Crystal record: Co3In6Al4 (P63/mmc)

The starting structure is that of Mn3Al10 (P63/mmc), with Mn replaced by Co, and the Al on one of its sites replaced by In.

VASP relaxed the atoms and the lattice in PBE, with PBE PAW potentials (Al, Co, In_d), a 520 eV cutoff, Gaussian smearing of 0.1 eV and 4×4×3 k-points along the computed cell's own vectors. The spins are collinear and spin–orbit coupling is left out, so no moment has an orbital part. An atom's moment is the part within a sphere round it, so the atoms' moments needn't add up to the cell's.

Computing times, on virtual CPUs of a shared Intel Xeon server
Method | k-points | Work | Runs | Total CPU time
PBE (VASP) | 4×4×3 | 1 cell of 26 atoms, relaxed | 5 | 4.5 h
A total includes any relaxation, mostly from another method's geometry, and further runs for band edges, spin states, other properties or references, whose cells and meshes can differ.

The PBE formation energy is against the pure elements, each relaxed by the same method, and has no fitted corrections. In a test on known compounds, such values lay typically 0.05 eV per atom from measured enthalpies, and over 0.18 in one case of ten. It doesn't show whether the crystal is stable against other compounds.

The crystal is hexagonal, P63/mmc (No. 194), with a = 8.016 Å, c = 8.242 Å. These and the sites are of the conventional cell, and the computed one has 26 atoms.

Element | Site | Position | Spin moment in PBE (μB)
Al | 2a | 0, 0, 0 | 0.00
Al | 6h | 0.0972, 0.5486, 1/4 | 0.00
Co | 6h | 0.1309, 0.2617, 1/4 | 0.00
In | 12k | 0.4064, 0.2032, 0.0672 | 0.00

Net spin moment of the 26-atom cell: PBE gives 0.00 μB
Formation energy: PBE gives −0.014 eV/atom
Volume: PBE gives 17.64 Å³ per atom

In PBE the state given has no atom with a moment of 0.1 μB or more, and no gap or one of under 0.1 eV. Its spins started with sizes of 2.5 μB on Co. The crystal was first relaxed from a start with parallel spins, and two other patterns of signs were then tried at that geometry. Both ended with much the same moments as the first. An order that wasn't tried may lie lower. The relaxation kept the symmetry of the atoms and their starting spins. Any distortions of under 0.02 Å were then averaged out.